Relaxed structures: NaCrS2

Films of NaCrS2 with (11-20) faces were cut to different thicknesses. Each has the bulk's composition, and bare surfaces. The in-plane lattice was held at the bulk's, and all atoms relaxed.

The (11-20) surface of NaCrS2 (R-3m), 3.5 Å film, spin-polarized, relaxed in r2SCAN (VASP):
8
Lattice="6.7509 -0.0155 0 -1.879 5.899 0 0 0 14.7687" pbc="T T F"
Na 3.375 -0.008 6.395
S 0.864 1.779 6.407
S 4.008 4.105 6.407
Cr -0.939 2.949 7.243
Cr 0 0 7.526
S 4.947 1.155 8.361
Na 2.436 2.942 8.373
S -0.075 4.728 8.361

The (11-20) surface of NaCrS2 (R-3m), 5.3 Å film, spin-polarized, relaxed in r2SCAN (VASP):
12
Lattice="6.7509 -0.0155 0 -1.879 5.899 0 0 0 16.5374" pbc="T T F"
Na 3.375 -0.008 6.181
S 0.722 1.562 6.472
S 4.15 4.322 6.472
Cr -0.939 2.949 7.065
Cr 0 0 8.269
S 4.74 1.296 8.269
Na 2.436 2.942 8.269
S 0.132 4.587 8.269
Cr -0.939 2.949 9.472
S 0.722 1.562 10.065
S 4.15 4.322 10.065
Na 3.375 -0.008 10.357

The (11-20) surface of NaCrS2 (R-3m), 7.1 Å film, spin-polarized, relaxed in r2SCAN (VASP):
16
Lattice="6.7509 -0.0155 0 -1.879 5.899 0 0 0 18.3062" pbc="T T F"
Na 3.375 -0.008 6.346
S 0.79 1.478 6.409
S 4.082 4.405 6.409
Cr -0.939 2.949 6.823
Cr 0 0 8.136
Na 2.436 2.942 8.054
S 4.859 1.48 8.3
S 0.013 4.403 8.3
S 0.952 1.454 10.006
S 3.92 4.43 10.006
Cr -0.939 2.949 10.17
Na 3.375 -0.008 10.252
Cr 0 0 11.483
S 5.021 1.456 11.897
S -0.149 4.428 11.897
Na 2.436 2.942 11.96
